Relaxed structures from a DFT study of As on Ta's site in Ta3N5 (Cmcm)

They can include metastable forms and reference structures, such as a clean host or a free molecule. Learned potentials proposed many of the starting structures, and made any amorphous part.

A periodic cell (AsN50Ta29, charge +1, atomic moments summing to 0.8 μB), relaxed in r2SCAN:
80
Lattice="0 -10.2616 0 0 0 10.2984 -9.6807 -5.1308 0" pbc="T T T"
Ta -3.889 -11.641 0.636
Ta -5.783 -6.512 0.64
Ta -1.921 -6.533 0.639
N -9.678 -12.276 0.74
Ta -7.739 -11.659 0.655
Ta -9.676 -6.53 0.652
N -5.822 -12.257 0.766
N -7.734 -7.106 0.757
N -3.852 -7.122 0.768
N -1.945 -1.977 0.762
N -9.674 -14.93 1.177
N -7.689 -9.806 1.248
N -3.85 -9.793 1.243
N -5.829 -4.663 1.244
N -1.984 -4.678 1.246
N 0 -2.484 2.495
N -7.763 -12.656 2.594
Ta -7.685 -8.28 2.551
Ta -3.849 -8.257 2.586
Ta -0.006 -8.301 2.572
N -5.775 -7.593 2.566
N -1.913 -7.524 2.594
Ta -2.011 -3.156 2.557
Ta -5.851 -3.136 2.596
N -3.912 -2.458 2.574
N -9.672 -15.042 3.772
N -7.796 -9.789 3.94
N -3.85 -9.784 3.942
N -5.826 -4.657 3.947
N -1.87 -4.656 3.943
N -7.707 -7.158 4.342
N -5.814 -12.232 4.417
N -3.872 -7.097 4.399
N -1.971 -2.016 4.351
Ta 0.001 -1.574 4.365
Ta -3.865 -11.643 4.54
N 0.001 -7.244 4.516
Ta -7.708 -11.625 4.566
Ta -5.808 -6.512 4.554
Ta -1.969 -6.499 4.554
N -9.673 -15.232 5.207
Ta -7.727 -8.866 5.772
Ta -3.833 -8.903 5.778
Ta -5.846 -3.767 5.788
Ta -1.95 -3.739 5.778
As 0.001 -8.458 5.936
N -5.802 -8.306 5.93
N -3.87 -3.179 5.915
N -7.755 -13.39 5.977
N -1.926 -8.255 5.966
N -9.676 -8.089 5.955
N -3.84 -10.754 6.383
N -7.74 -10.706 6.395
N -5.843 -5.623 6.389
N -1.944 -5.577 6.394
N -5.779 -12.961 7.738
N -9.677 -12.921 7.676
Ta -3.865 -12.28 7.731
N -3.891 -7.82 7.747
Ta -5.81 -7.152 7.741
Ta -7.656 -12.24 7.758
N -7.728 -7.857 7.773
Ta -2.013 -7.108 7.754
N -1.949 -2.72 7.769
Ta -0.001 -2.166 7.939
N -0.002 -0.502 8.948
N -3.88 -10.759 9.09
N -7.745 -10.744 9.104
N -5.801 -5.63 9.093
N -1.958 -5.612 9.099
N -7.749 -13.43 9.528
N -1.926 -8.301 9.526
N -5.78 -8.313 9.566
N -3.898 -3.176 9.566
N -0.002 -3.218 9.579
Ta -7.675 -8.92 9.707
Ta -3.857 -8.912 9.699
Ta 0.001 -8.886 9.654
Ta -5.829 -3.781 9.7
Ta -2.019 -3.787 9.717

A periodic cell (AsN50Ta29, charge +3, atomic moments summing to 0.7 μB), relaxed in r2SCAN:
80
Lattice="0 -10.2616 0 0 0 10.2984 -9.6807 -5.1308 0" pbc="T T T"
Ta -7.735 -11.653 0.633
Ta -3.893 -11.637 0.633
Ta -5.782 -6.514 0.637
Ta -1.935 -6.522 0.636
N -9.678 -12.281 0.743
Ta -9.676 -6.542 0.662
N -5.826 -12.256 0.771
N -7.736 -7.117 0.765
N -3.85 -7.122 0.772
N -1.946 -1.984 0.767
N -7.694 -9.811 1.245
N -3.84 -9.793 1.242
N -0.002 -9.799 1.2
N -5.841 -4.664 1.24
N -1.989 -4.676 1.244
Ta -0.005 -8.248 2.523
N -0.001 -2.5 2.515
N -7.779 -12.673 2.601
Ta -7.666 -8.296 2.552
Ta -3.85 -8.266 2.585
N -5.77 -7.602 2.573
N -1.901 -7.531 2.598
Ta -2.027 -3.163 2.552
Ta -5.848 -3.14 2.588
N -3.913 -2.47 2.579
N -9.678 -15.055 3.84
N -7.787 -9.784 3.944
N -3.841 -9.786 3.943
N -5.841 -4.657 3.945
N -1.877 -4.649 3.944
N -5.819 -12.233 4.407
N -7.712 -7.139 4.35
N -3.861 -7.101 4.399
Ta -9.676 -6.774 4.356
N -1.964 -2.004 4.357
Ta -3.877 -11.646 4.54
N -0.003 -7.238 4.509
Ta -1.979 -6.48 4.549
Ta -7.697 -11.614 4.555
Ta -5.796 -6.513 4.552
N -0.011 -10.052 5.18
Ta -7.716 -8.87 5.793
Ta -3.828 -8.915 5.776
Ta -5.85 -3.781 5.781
Ta -1.966 -3.738 5.791
As -0.003 -8.387 5.947
N -5.794 -8.298 5.923
N -3.88 -3.173 5.918
N -7.769 -13.402 5.969
N -1.912 -8.269 5.975
N -9.673 -8.107 5.951
N -3.843 -10.757 6.381
N -7.724 -10.714 6.389
N -5.835 -5.627 6.387
N -1.977 -5.582 6.388
N -5.79 -12.949 7.728
Ta -3.862 -12.275 7.735
N -3.885 -7.817 7.743
N -0.001 -7.784 7.658
Ta -5.803 -7.147 7.739
Ta -7.635 -12.233 7.76
N -7.724 -7.861 7.771
Ta -2.033 -7.098 7.761
N -1.948 -2.715 7.762
Ta -9.675 -7.3 7.942
N -9.679 -5.645 8.973
N -3.872 -10.76 9.094
N -7.71 -10.743 9.1
N -5.807 -5.631 9.095
N -1.958 -5.608 9.102
N -7.764 -13.43 9.51
N -1.912 -8.295 9.517
N -9.679 -8.349 9.577
N -5.772 -8.31 9.565
N -3.905 -3.18 9.554
Ta -7.658 -8.909 9.707
Ta -3.848 -8.914 9.701
Ta -0.001 -8.909 9.663
Ta -5.832 -3.786 9.703
Ta -2.022 -3.776 9.714

A periodic cell (AsN100Ta59), relaxed in r2SCAN:
160
Lattice="5.8084 -5.1308 10.2984 5.8084 -5.1308 -10.2984 13.553 5.1308 0" pbc="T T T"
Ta 15.492 -1.366 -9.68
N 13.554 -1.967 -9.536
N 5.806 -4.654 -9.029
Ta 9.669 -3.109 -7.716
Ta 13.541 -3.106 -7.717
N 11.61 -2.417 -7.718
N 15.484 -2.433 -7.723
N 9.662 -4.653 -6.373
N 13.538 -4.643 -6.37
N 15.504 0.475 -6.373
N 5.81 -4.537 -6.206
N 9.657 -1.991 -5.891
N 13.54 -1.967 -5.899
N 17.417 -1.961 -5.925
N 21.306 -1.963 -5.924
Ta 9.681 -6.502 -5.762
Ta 7.708 -1.356 -5.772
Ta 11.591 -1.375 -5.761
Ta 15.483 -1.375 -5.766
Ta 19.361 -1.37 -5.801
Ta 9.614 -3.767 -4.534
Ta 13.533 -3.757 -4.524
Ta 17.425 -3.744 -4.531
Ta 15.559 1.362 -4.536
As 5.809 -3.892 -4.414
N 4.023 -3.188 -4.411
N 7.597 -3.186 -4.412
N 11.583 -3.184 -4.386
N 15.489 -3.164 -4.388
N 19.362 -3.075 -4.419
N 13.589 1.944 -4.378
N 9.644 -5.613 -3.919
N 13.546 -5.608 -3.914
N 7.755 -0.482 -3.925
N 11.613 -0.487 -3.92
N 15.528 -0.483 -3.922
N 19.364 -0.487 -3.904
N 11.613 -7.834 -2.561
Ta 9.676 -7.151 -2.561
Ta 13.551 -7.146 -2.563
N 5.812 -2.782 -2.586
N 9.633 -2.696 -2.609
N 13.544 -2.687 -2.581
N 17.432 -2.704 -2.569
N 21.291 -2.708 -2.566
Ta 3.903 -2.004 -2.556
Ta 7.726 -2.003 -2.559
Ta 11.603 -2.025 -2.586
Ta 15.498 -2.021 -2.574
Ta 19.363 -1.98 -2.56
N 11.637 2.444 -2.575
N 15.543 2.434 -2.606
Ta 13.58 3.108 -2.575
N 9.669 -5.611 -1.221
N 13.551 -5.607 -1.221
N 17.427 -5.606 -1.22
N 21.302 -5.612 -1.221
N 3.921 -0.477 -1.217
N 7.704 -0.475 -1.216
N 11.612 -0.482 -1.23
N 15.505 -0.483 -1.226
N 19.365 -0.479 -1.205
N 13.554 -8.292 -0.752
N 11.599 -3.158 -0.776
N 15.484 -3.158 -0.762
N 9.69 1.966 -0.766
N 13.576 1.969 -0.772
N 9.678 -8.291 -0.749
N 3.883 -3.151 -0.744
N 19.359 -3.154 -0.749
N 7.74 -3.149 -0.744
Ta 11.617 -8.884 -0.588
Ta 5.812 -3.762 -0.607
Ta 9.668 -3.762 -0.608
Ta 13.545 -3.756 -0.617
Ta 17.428 -3.755 -0.613
Ta 21.291 -3.759 -0.612
Ta 7.746 1.38 -0.613
Ta 11.629 1.369 -0.625
Ta 15.507 1.367 -0.613
Ta 9.68 -6.5 0.63
Ta 13.55 -6.495 0.629
Ta 17.425 -6.49 0.623
Ta 3.882 -1.362 0.631
Ta 7.742 -1.361 0.633
Ta 11.613 -1.364 0.616
Ta 15.488 -1.37 0.619
Ta 19.361 -1.368 0.64
Ta 13.561 3.769 0.625
N 11.616 -7.095 0.766
N 15.492 -7.097 0.758
N 5.812 -1.971 0.78
N 9.679 -1.961 0.765
N 13.55 -1.966 0.757
N 17.423 -1.97 0.77
N 21.294 -1.972 0.765
N 11.623 3.161 0.757
N 15.498 3.165 0.765
N 5.811 -4.652 1.248
N 21.293 -4.65 1.233
N 9.675 -4.641 1.228
N 13.542 -4.639 1.226
N 17.424 -4.642 1.235
N 3.87 0.49 1.232
N 7.75 0.492 1.232
N 11.627 0.487 1.222
N 15.495 0.485 1.225
Ta 11.613 -8.221 2.613
N 9.666 -7.56 2.561
N 13.565 -7.556 2.56
Ta 5.813 -3.12 2.588
Ta 9.678 -3.104 2.588
Ta 13.551 -3.105 2.583
Ta 17.422 -3.109 2.587
Ta 21.302 -3.116 2.583
N 3.878 -2.436 2.58
N 7.745 -2.419 2.586
N 11.617 -2.418 2.58
N 15.489 -2.416 2.583
N 19.363 -2.425 2.589
Ta 11.607 2.023 2.571
Ta 15.498 2.021 2.574
N 13.555 2.72 2.583
N 5.829 -4.654 3.942
N 9.654 -4.626 3.93
N 13.582 -4.626 3.928
N 17.413 -4.649 3.932
N 11.62 0.492 3.925
N 15.493 0.489 3.927
N 11.616 -6.934 4.247
N 5.808 -1.974 4.402
N 9.682 -1.955 4.401
N 13.558 -1.958 4.397
N 17.439 -1.97 4.406
N 21.321 -1.994 4.41
Ta 9.717 -6.488 4.528
Ta 7.742 -1.362 4.542
Ta 11.621 -1.358 4.537
Ta 15.497 -1.362 4.54
Ta 19.386 -1.38 4.546
Ta 5.814 -3.765 5.78
Ta 9.682 -3.757 5.773
Ta 13.566 -3.757 5.77
Ta 17.446 -3.761 5.774
Ta 15.491 1.383 5.77
N 3.87 -3.163 5.916
N 7.744 -3.154 5.923
N 11.622 -3.155 5.917
N 15.502 -3.152 5.919
N 9.678 -5.614 6.374
N 11.645 -0.465 6.379
N 15.472 -0.467 6.382
N 19.375 -0.49 6.39
N 9.683 -2.689 7.731
N 13.561 -2.691 7.727
Ta 11.626 -2.009 7.725
Ta 15.501 -2.013 7.727
N 19.377 -0.476 9.089
N 11.622 -3.152 9.537
Ta 9.688 -3.75 9.688

A periodic cell (AsN100Ta59, charge +2), relaxed in r2SCAN:
160
Lattice="5.8084 -5.1308 10.2984 5.8084 -5.1308 -10.2984 13.553 5.1308 0" pbc="T T T"
Ta 15.49 -1.377 -9.688
N 13.544 -1.954 -9.548
N 5.826 -4.656 -9.068
N 15.47 -2.434 -7.755
Ta 9.66 -3.106 -7.729
Ta 13.532 -3.11 -7.733
N 11.6 -2.421 -7.727
N 5.811 -4.743 -6.468
N 9.653 -4.637 -6.379
N 13.539 -4.636 -6.385
N 15.512 0.494 -6.385
N 17.396 -2.008 -5.963
N 21.334 -2.007 -5.963
Ta 19.363 -1.539 -5.95
N 9.685 -1.952 -5.907
N 13.556 -1.959 -5.921
Ta 9.681 -6.493 -5.781
N 5.806 -2.08 -5.773
Ta 11.628 -1.355 -5.775
Ta 15.491 -1.366 -5.784
Ta 7.8 -1.339 -5.779
N 5.803 -4.938 -5.023
Ta 9.648 -3.762 -4.541
Ta 13.539 -3.752 -4.544
Ta 17.419 -3.724 -4.544
Ta 15.525 1.365 -4.546
As 5.809 -3.277 -4.376
N 11.607 -3.156 -4.404
N 15.497 -3.159 -4.397
N 3.879 -3.104 -4.356
N 7.735 -3.106 -4.355
N 19.366 -2.949 -4.362
N 13.567 1.98 -4.402
N 9.666 -5.612 -3.937
N 13.545 -5.601 -3.937
N 11.635 -0.468 -3.94
N 15.517 -0.481 -3.94
N 7.821 -0.438 -3.934
N 5.808 -2.638 -2.674
N 11.621 -7.837 -2.586
Ta 9.697 -7.139 -2.575
Ta 13.557 -7.132 -2.59
N 9.705 -2.67 -2.586
N 13.558 -2.695 -2.59
N 17.409 -2.707 -2.554
N 21.324 -2.706 -2.554
Ta 3.771 -1.955 -2.563
Ta 7.851 -1.953 -2.564
Ta 11.643 -2 -2.599
Ta 15.487 -2.012 -2.583
N 11.613 2.441 -2.588
N 15.466 2.457 -2.582
Ta 13.531 3.129 -2.597
Ta 19.368 -2.153 -2.373
N 19.369 -0.497 -1.354
N 9.689 -5.608 -1.23
N 13.542 -5.607 -1.235
N 17.385 -5.61 -1.228
N 21.332 -5.608 -1.234
N 3.871 -0.452 -1.223
N 7.755 -0.451 -1.222
N 11.628 -0.474 -1.245
N 15.484 -0.482 -1.238
N 9.71 -8.287 -0.758
N 13.559 -8.274 -0.772
N 3.888 -3.154 -0.809
N 7.734 -3.15 -0.808
N 11.606 -3.152 -0.78
N 15.465 -3.16 -0.759
N 9.679 1.987 -0.774
N 13.558 1.971 -0.777
N 19.367 -3.219 -0.745
Ta 11.644 -8.881 -0.625
Ta 5.812 -3.764 -0.647
Ta 9.677 -3.758 -0.623
Ta 13.527 -3.765 -0.627
Ta 17.353 -3.784 -0.605
Ta 21.38 -3.783 -0.605
Ta 7.742 1.402 -0.623
Ta 11.614 1.373 -0.644
Ta 15.494 1.368 -0.636
Ta 9.697 -6.484 0.624
Ta 13.542 -6.485 0.619
Ta 17.413 -6.505 0.622
Ta 3.885 -1.351 0.608
Ta 7.74 -1.351 0.611
Ta 11.608 -1.369 0.595
Ta 15.483 -1.375 0.608
Ta 13.56 3.753 0.58
N 5.814 -1.997 0.717
N 9.671 -1.963 0.74
N 13.546 -1.955 0.747
N 17.43 -1.969 0.738
N 21.31 -1.967 0.742
Ta 19.369 -1.39 0.654
N 11.621 3.165 0.742
N 15.504 3.165 0.734
N 11.62 -7.108 0.754
N 15.475 -7.099 0.76
N 5.817 -4.656 1.154
N 21.332 -4.651 1.226
N 9.676 -4.632 1.215
N 13.533 -4.633 1.215
N 17.397 -4.649 1.226
N 3.878 0.492 1.225
N 7.722 0.495 1.219
N 11.581 0.481 1.2
N 15.529 0.479 1.202
N 3.899 -2.43 2.537
N 19.374 -2.409 2.538
Ta 11.57 1.998 2.529
Ta 15.542 2.001 2.53
N 13.56 2.65 2.511
Ta 11.62 -8.295 2.561
N 9.697 -7.51 2.584
N 13.537 -7.511 2.589
Ta 5.821 -3.112 2.564
Ta 9.684 -3.089 2.564
Ta 13.54 -3.093 2.561
Ta 17.413 -3.104 2.565
Ta 21.322 -3.107 2.561
N 7.742 -2.417 2.557
N 11.613 -2.409 2.561
N 15.489 -2.422 2.56
N 5.815 -4.643 3.893
N 9.721 -4.629 3.906
N 13.511 -4.63 3.908
N 17.433 -4.634 3.91
N 11.623 0.495 3.918
N 15.495 0.495 3.917
N 5.804 -1.97 4.36
N 17.428 -1.957 4.368
N 21.291 -1.957 4.378
N 9.679 -1.942 4.372
N 13.554 -1.947 4.368
Ta 9.623 -6.471 4.518
Ta 7.744 -1.355 4.519
Ta 19.35 -1.358 4.527
Ta 11.62 -1.346 4.526
Ta 15.483 -1.35 4.526
Ta 5.813 -3.745 5.746
Ta 9.681 -3.733 5.755
Ta 13.558 -3.732 5.755
Ta 17.438 -3.747 5.751
Ta 15.5 1.406 5.755
N 3.869 -3.156 5.903
N 7.74 -3.14 5.889
N 11.617 -3.141 5.9
N 15.498 -3.134 5.894
N 9.605 -5.57 6.363
N 15.443 -0.45 6.368
N 19.348 -0.468 6.355
N 11.664 -0.45 6.37
N 9.679 -2.68 7.712
N 13.552 -2.677 7.714
Ta 11.617 -1.998 7.706
Ta 15.484 -2.002 7.704
N 19.367 -0.474 9.063
N 11.614 -3.14 9.527
Ta 9.684 -3.729 9.68

A periodic cell (AsN100Ta59, charge +4), relaxed in r2SCAN:
160
Lattice="5.8084 -5.1308 10.2984 5.8084 -5.1308 -10.2984 13.553 5.1308 0" pbc="T T T"
Ta 15.51 -1.375 -9.687
N 13.564 -1.968 -9.533
N 5.859 -4.661 -9.092
Ta 9.675 -3.112 -7.715
Ta 13.556 -3.112 -7.71
N 11.604 -2.428 -7.709
N 15.498 -2.439 -7.734
N 13.578 -4.658 -6.373
N 9.725 -4.65 -6.365
N 15.474 0.478 -6.384
N 5.467 -4.512 -6.329
N 5.727 -2.192 -5.881
N 9.642 -1.976 -5.873
N 13.556 -1.97 -5.904
N 17.421 -1.98 -5.923
N 21.294 -1.927 -5.939
Ta 9.68 -6.514 -5.77
Ta 7.737 -1.427 -5.77
Ta 11.62 -1.383 -5.773
Ta 15.501 -1.369 -5.765
Ta 19.325 -1.341 -5.823
N 5.155 -3.459 -5.388
Ta 9.743 -3.801 -4.537
Ta 13.578 -3.77 -4.53
Ta 17.432 -3.751 -4.54
Ta 15.299 1.384 -4.547
N 11.637 -3.171 -4.382
N 15.507 -3.159 -4.393
N 19.357 -3.028 -4.441
N 13.499 1.866 -4.398
N 7.757 -3.233 -4.331
N 9.693 -5.625 -3.924
N 13.571 -5.627 -3.929
As 6.182 -3.911 -3.917
N 7.738 -0.516 -3.948
N 11.588 -0.491 -3.933
N 15.547 -0.47 -3.93
N 19.49 -0.497 -3.924
N 15.622 2.463 -2.753
N 11.619 -7.85 -2.587
Ta 9.669 -7.164 -2.583
Ta 13.572 -7.154 -2.589
N 5.753 -2.746 -2.625
N 13.582 -2.695 -2.58
N 17.442 -2.717 -2.576
N 21.291 -2.729 -2.578
N 9.702 -2.624 -2.58
Ta 11.663 -1.998 -2.57
Ta 15.52 -2.004 -2.583
N 11.631 2.479 -2.601
Ta 13.545 3.132 -2.575
Ta 19.366 -2.022 -2.534
Ta 7.859 -1.936 -2.508
Ta 3.862 -1.845 -2.448
N 9.65 -5.599 -1.259
N 13.578 -5.61 -1.24
N 17.418 -5.614 -1.219
N 21.286 -5.615 -1.229
N 7.768 -0.451 -1.213
N 11.671 -0.468 -1.235
N 15.536 -0.48 -1.225
N 19.345 -0.468 -1.223
N 3.846 -0.45 -1.184
N 9.687 -8.291 -0.774
N 13.559 -8.288 -0.775
N 7.727 -3.153 -0.789
N 11.62 -3.159 -0.777
N 15.5 -3.147 -0.756
N 19.366 -3.15 -0.755
N 9.703 1.971 -0.778
N 13.614 1.984 -0.813
Ta 11.63 -8.88 -0.68
N 3.888 -3.133 -0.723
Ta 9.686 -3.756 -0.628
Ta 13.563 -3.752 -0.637
Ta 17.423 -3.764 -0.618
Ta 21.305 -3.766 -0.631
Ta 15.536 1.338 -0.581
Ta 7.754 1.415 -0.606
Ta 11.64 1.383 -0.634
Ta 5.806 -3.771 -0.532
Ta 9.65 -6.483 0.575
Ta 13.561 -6.476 0.592
Ta 17.443 -6.488 0.625
Ta 11.638 -1.358 0.607
Ta 15.496 -1.388 0.624
Ta 19.365 -1.388 0.626
Ta 7.748 -1.343 0.64
Ta 13.572 3.739 0.591
N 11.612 -7.084 0.696
N 21.294 -1.978 0.74
N 9.686 -1.95 0.74
Ta 3.873 -1.375 0.702
N 11.64 3.158 0.738
N 15.491 -7.107 0.759
N 5.817 -1.962 0.779
N 13.562 -1.98 0.762
N 17.434 -1.977 0.781
N 15.496 3.167 0.778
N 21.337 -4.652 1.22
N 9.677 -4.631 1.199
N 13.555 -4.649 1.213
N 17.443 -4.646 1.231
N 3.87 0.496 1.242
N 7.739 0.497 1.232
N 11.647 0.494 1.205
N 15.493 0.486 1.22
N 5.829 -4.66 1.25
Ta 11.621 -8.249 2.399
N 9.675 -7.522 2.515
Ta 9.691 -3.078 2.53
N 13.53 -7.556 2.57
Ta 21.314 -3.151 2.559
Ta 5.836 -3.103 2.59
Ta 13.539 -3.131 2.569
Ta 17.421 -3.115 2.579
N 3.882 -2.429 2.577
N 7.759 -2.406 2.57
N 11.62 -2.417 2.563
N 15.487 -2.443 2.579
N 19.393 -2.432 2.593
Ta 11.607 2.011 2.565
Ta 15.479 2.033 2.589
N 13.549 2.764 2.578
N 5.844 -4.66 3.909
N 13.447 -4.707 3.91
N 17.381 -4.659 3.92
N 9.655 -4.637 3.868
N 11.618 0.478 3.912
N 15.46 0.497 3.914
Ta 9.657 -6.438 4.368
N 5.823 -2 4.4
N 9.691 -2.039 4.417
N 13.547 -2.002 4.385
N 17.428 -1.958 4.398
N 21.355 -2.033 4.484
Ta 7.76 -1.377 4.535
Ta 11.625 -1.367 4.528
Ta 15.473 -1.356 4.521
Ta 19.354 -1.357 4.49
Ta 13.524 -3.788 5.749
Ta 5.816 -3.771 5.77
Ta 9.694 -3.779 5.784
Ta 17.333 -3.79 5.751
Ta 15.476 1.394 5.756
N 3.866 -3.164 5.895
N 7.756 -3.198 5.916
N 11.611 -3.18 5.915
N 15.452 -3.158 5.904
N 9.762 -5.749 6.27
N 19.355 -0.518 6.34
N 11.651 -0.48 6.367
N 15.448 -0.464 6.36
N 9.69 -2.737 7.712
N 13.549 -2.7 7.723
Ta 11.631 -2.007 7.719
Ta 15.477 -1.996 7.714
N 19.377 -0.484 9.047
N 11.622 -3.152 9.542
Ta 9.688 -3.688 9.726

A periodic cell (AsN100Ta59, charge -2), relaxed in r2SCAN:
160
Lattice="5.8084 -5.1308 10.2984 5.8084 -5.1308 -10.2984 13.553 5.1308 0" pbc="T T T"
Ta 15.485 -1.364 -9.685
N 13.553 -1.965 -9.542
N 5.802 -4.649 -9.068
Ta 9.682 -3.11 -7.726
Ta 13.552 -3.109 -7.729
N 11.624 -2.422 -7.732
N 15.487 -2.427 -7.731
N 5.824 -4.637 -6.372
N 9.688 -4.648 -6.382
N 13.548 -4.647 -6.377
N 15.48 0.488 -6.383
N 9.69 -1.973 -5.922
N 13.559 -1.967 -5.914
N 17.425 -1.975 -5.921
N 21.302 -1.984 -5.926
Ta 9.677 -6.491 -5.767
Ta 7.723 -1.396 -5.75
Ta 11.617 -1.372 -5.768
Ta 15.494 -1.354 -5.766
Ta 19.367 -1.366 -5.793
As 5.842 -3.909 -4.545
Ta 13.557 -3.759 -4.534
Ta 17.432 -3.763 -4.538
Ta 9.676 -3.746 -4.531
Ta 15.496 1.395 -4.531
N 15.491 -3.16 -4.392
N 19.363 -3.208 -4.394
N 3.819 -3.107 -4.384
N 7.782 -3.129 -4.385
N 11.629 -3.148 -4.392
N 13.539 1.985 -4.39
N 19.404 -0.561 -3.963
N 9.665 -5.614 -3.927
N 13.548 -5.613 -3.926
N 7.749 -0.481 -3.914
N 11.615 -0.48 -3.924
N 15.512 -0.478 -3.929
N 11.615 -7.829 -2.573
Ta 13.556 -7.151 -2.574
Ta 9.681 -7.146 -2.581
N 9.704 -2.715 -2.563
N 13.561 -2.704 -2.575
N 17.429 -2.701 -2.581
N 21.298 -2.708 -2.578
Ta 3.884 -2.035 -2.601
Ta 7.736 -2.034 -2.594
Ta 11.621 -2.024 -2.576
Ta 15.497 -2.01 -2.586
Ta 19.368 -2.003 -2.595
N 11.61 2.421 -2.573
N 15.462 2.421 -2.557
Ta 13.551 3.11 -2.574
N 5.81 -2.62 -2.48
N 9.682 -5.614 -1.228
N 13.56 -5.613 -1.229
N 17.432 -5.611 -1.233
N 21.298 -5.612 -1.233
N 3.862 -0.478 -1.222
N 7.756 -0.48 -1.22
N 11.617 -0.487 -1.227
N 15.479 -0.481 -1.23
N 19.353 -0.473 -1.237
N 9.678 -8.292 -0.761
N 13.551 -8.291 -0.76
N 3.857 -3.163 -0.754
N 7.759 -3.164 -0.752
N 11.629 -3.161 -0.753
N 15.494 -3.157 -0.765
N 19.36 -3.158 -0.76
N 9.677 1.973 -0.761
N 13.538 1.971 -0.751
Ta 5.807 -3.733 -0.654
Ta 11.613 -8.893 -0.609
Ta 9.686 -3.76 -0.624
Ta 13.561 -3.763 -0.62
Ta 17.431 -3.758 -0.627
Ta 21.29 -3.757 -0.626
Ta 7.743 1.361 -0.622
Ta 11.61 1.363 -0.619
Ta 15.481 1.374 -0.627
Ta 9.677 -6.503 0.621
Ta 13.554 -6.505 0.62
Ta 17.426 -6.498 0.611
Ta 3.87 -1.364 0.606
Ta 7.752 -1.369 0.609
Ta 11.618 -1.375 0.619
Ta 15.486 -1.368 0.613
Ta 19.357 -1.347 0.607
Ta 13.548 3.763 0.618
N 11.615 -7.092 0.751
N 15.494 -7.096 0.755
N 5.81 -1.963 0.75
N 9.685 -1.973 0.762
N 13.554 -1.972 0.762
N 17.423 -1.965 0.753
N 21.288 -1.964 0.75
N 11.61 3.162 0.76
N 15.485 3.164 0.758
N 9.684 -4.654 1.224
N 13.559 -4.652 1.222
N 5.806 -4.639 1.225
N 17.424 -4.645 1.22
N 21.288 -4.645 1.219
N 3.873 0.485 1.227
N 7.747 0.485 1.228
N 11.606 0.479 1.224
N 15.484 0.48 1.221
Ta 11.611 -8.225 2.59
N 9.665 -7.568 2.562
N 13.565 -7.563 2.562
Ta 5.803 -3.115 2.562
Ta 9.673 -3.127 2.582
Ta 13.551 -3.125 2.582
Ta 17.421 -3.112 2.567
Ta 21.285 -3.107 2.57
N 3.874 -2.434 2.566
N 7.743 -2.431 2.573
N 11.615 -2.439 2.573
N 15.486 -2.432 2.569
N 19.348 -2.423 2.564
Ta 11.61 2.016 2.571
Ta 15.488 2.015 2.566
N 13.55 2.676 2.553
N 5.804 -4.646 3.923
N 9.661 -4.646 3.929
N 13.562 -4.648 3.926
N 17.427 -4.648 3.92
N 11.607 0.477 3.918
N 15.498 0.475 3.917
N 11.615 -7.024 4.308
N 5.803 -1.966 4.385
N 9.676 -1.961 4.383
N 13.551 -1.964 4.384
N 17.421 -1.972 4.381
N 21.283 -1.967 4.368
Ta 7.737 -1.368 4.528
Ta 11.612 -1.373 4.528
Ta 15.489 -1.373 4.527
Ta 19.358 -1.37 4.531
Ta 9.696 -6.531 4.558
Ta 5.808 -3.762 5.762
Ta 9.677 -3.775 5.752
Ta 13.553 -3.776 5.755
Ta 17.424 -3.763 5.762
Ta 15.487 1.367 5.759
N 3.875 -3.164 5.91
N 7.745 -3.159 5.909
N 11.615 -3.163 5.906
N 15.486 -3.164 5.907
N 9.681 -5.606 6.389
N 11.609 -0.486 6.369
N 15.5 -0.488 6.369
N 19.365 -0.478 6.376
N 9.679 -2.695 7.724
N 13.553 -2.699 7.721
Ta 11.618 -2.022 7.719
Ta 15.489 -2.021 7.72
N 19.357 -0.481 9.071
N 11.616 -3.158 9.535
Ta 9.68 -3.77 9.676
